Relaxed structures: HfMnCoNi

The amount of Fe in HfMnCoNi was varied, by putting it in place of one Co atom in cells of 32 and 16 atoms. In each cell the atoms and the lattice relaxed.

HfMnCoNi (F-43m), spin-polarized, relaxed in LDA (VASP):
{"group": "F-43m", "cell": {"a": 5.89}, "sites": [["Co", "4c", 0.25, 0.25, 0.25], ["Hf", "4a", 0, 0, 0], ["Mn", "4b", 0, 0, 0.5], ["Ni", "4d", 0.25, 0.25, 0.75]]}

Fe substituting for Co in HfMnCoNi (F-43m), 12.5% Fe, spin-polarized, relaxed in LDA (VASP):
{"group": "F-43m", "cell": {"a": 11.777}, "sites": [["Co", "4c", 0.25, 0.25, 0.25], ["Co", "24f", 0, 0, 0.2495], ["Fe", "4d", 0.25, 0.25, 0.75], ["Hf", "16e", 0.1249, 0.1249, 0.1249], ["Hf", "16e", 0.125, 0.125, 0.625], ["Mn", "16e", 0.125, 0.125, 0.375], ["Mn", "16e", 0.1253, 0.1253, 0.8747], ["Ni", "4a", 0, 0, 0], ["Ni", "4b", 0, 0, 0.5], ["Ni", "24g", 0.0005, 0.25, 0.75]]}

Fe substituting for Co in HfMnCoNi (F-43m), 25% Fe, spin-polarized, relaxed in LDA (VASP):
{"group": "P-43m", "cell": {"a": 5.889}, "sites": [["Co", "3d", 0, 0, 0.5], ["Fe", "1b", 0.5, 0.5, 0.5], ["Hf", "4e", 0.2498, 0.2498, 0.2498], ["Mn", "4e", 0.2506, 0.2506, 0.7494], ["Ni", "1a", 0, 0, 0], ["Ni", "3c", 0, 0.5, 0.5]]}
